Relaxed structures: Au

One point defect at a time was put into pure Au: Au vacancy; N interstitial; O interstitial. The perfect cell has 27 atoms. Its lattice was held, and the atoms relaxed.

A neutral O interstitial in Au (Fm-3m), 27-atom cell, relaxed in PBE (Quantum ESPRESSO):
{"group": "F-43m", "cell": {"a": 12.463}, "sites": [["Au", "4a", 0, 0, 0], ["Au", "16e", 0.1529, 0.1529, 0.6529], ["Au", "16e", 0.1671, 0.1671, 0.3329], ["Au", "24f", 0, 0, 0.3316], ["Au", "48h", 0.0005, 0.1666, 0.1666], ["O", "4d", 0.25, 0.25, 0.75]]}
